Relaxed structures: Sb4As3Br3

In Sb4As3Br3, one Br atom in 9 (next to 6 Sb) was replaced by Cl, Se or Te. All runs used one cell of 30 atoms, in which the atoms and the lattice relaxed.

Cl substituting for Br (next to 6 Sb) in Sb4As3Br3 (P-1), 1 in 9, relaxed in PBE+D3(BJ):
{"group": "P-1", "cell": {"a": 8.313, "b": 9.677, "c": 10.853, "alpha": 94.96, "beta": 102.99, "gamma": 101.04}, "sites": [["As", "1d", 0.5, 0, 0], ["As", "2i", 0.0034, 0.3702, 0.5936], ["As", "2i", 0.1661, 0.9994, 0.6666], ["As", "2i", 0.3292, 0.6324, 0.7457], ["As", "2i", 0.3358, 0.3708, 0.9253], ["Br", "2i", 0.1489, 0.3644, 0.2667], ["Br", "2i", 0.182, 0.6351, 0.067], ["Br", "2i", 0.3336, 0.9997, 0.334], ["Br", "2i", 0.4816, 0.3666, 0.6012], ["Cl", "1a", 0, 0, 0], ["Sb", "2i", 0.0284, 0.2099, 0.7902], ["Sb", "2i", 0.1443, 0.1863, 0.4765], ["Sb", "2i", 0.1875, 0.8176, 0.8612], ["Sb", "2i", 0.3032, 0.7892, 0.5461], ["Sb", "2i", 0.3611, 0.209, 0.1207], ["Sb", "2i", 0.4753, 0.1856, 0.8079]]}

Se substituting for Br (next to 6 Sb) in Sb4As3Br3 (P-1), 1 in 9, relaxed in PBE+D3(BJ):
{"group": "P-1", "cell": {"a": 8.296, "b": 9.617, "c": 10.833, "alpha": 94.96, "beta": 102.95, "gamma": 101.28}, "sites": [["As", "1d", 0.5, 0, 0], ["As", "2i", 0.0038, 0.374, 0.5975], ["As", "2i", 0.1639, 0.0004, 0.6681], ["As", "2i", 0.3243, 0.6328, 0.7468], ["As", "2i", 0.3315, 0.3694, 0.9264], ["Br", "2i", 0.1558, 0.3655, 0.266], ["Br", "2i", 0.1832, 0.6324, 0.0677], ["Br", "2i", 0.3359, 0.0011, 0.3362], ["Br", "2i", 0.4825, 0.3675, 0.6018], ["Sb", "2i", 0.0236, 0.2024, 0.7963], ["Sb", "2i", 0.1446, 0.1925, 0.4799], ["Sb", "2i", 0.1807, 0.824, 0.8657], ["Sb", "2i", 0.299, 0.7861, 0.5493], ["Sb", "2i", 0.358, 0.2049, 0.1203], ["Sb", "2i", 0.4736, 0.1863, 0.8083], ["Se", "1a", 0, 0, 0]]}

Te substituting for Br (next to 6 Sb) in Sb4As3Br3 (P-1), 1 in 9, relaxed in PBE+D3(BJ):
{"group": "P-1", "cell": {"a": 8.377, "b": 9.567, "c": 10.919, "alpha": 94.98, "beta": 103.53, "gamma": 101.09}, "sites": [["As", "1d", 0.5, 0, 0], ["As", "2i", 0.0052, 0.3788, 0.5916], ["As", "2i", 0.165, 0.0016, 0.6677], ["As", "2i", 0.3254, 0.6266, 0.7404], ["As", "2i", 0.3354, 0.3713, 0.9241], ["Br", "2i", 0.1573, 0.368, 0.267], ["Br", "2i", 0.1876, 0.6317, 0.0661], ["Br", "2i", 0.3348, 0.0024, 0.3345], ["Br", "2i", 0.482, 0.3648, 0.6004], ["Sb", "2i", 0.0286, 0.2077, 0.7915], ["Sb", "2i", 0.1434, 0.1924, 0.4766], ["Sb", "2i", 0.1862, 0.8176, 0.86], ["Sb", "2i", 0.2984, 0.7849, 0.5478], ["Sb", "2i", 0.3613, 0.2094, 0.1196], ["Sb", "2i", 0.4762, 0.1859, 0.8083], ["Te", "1a", 0, 0, 0]]}
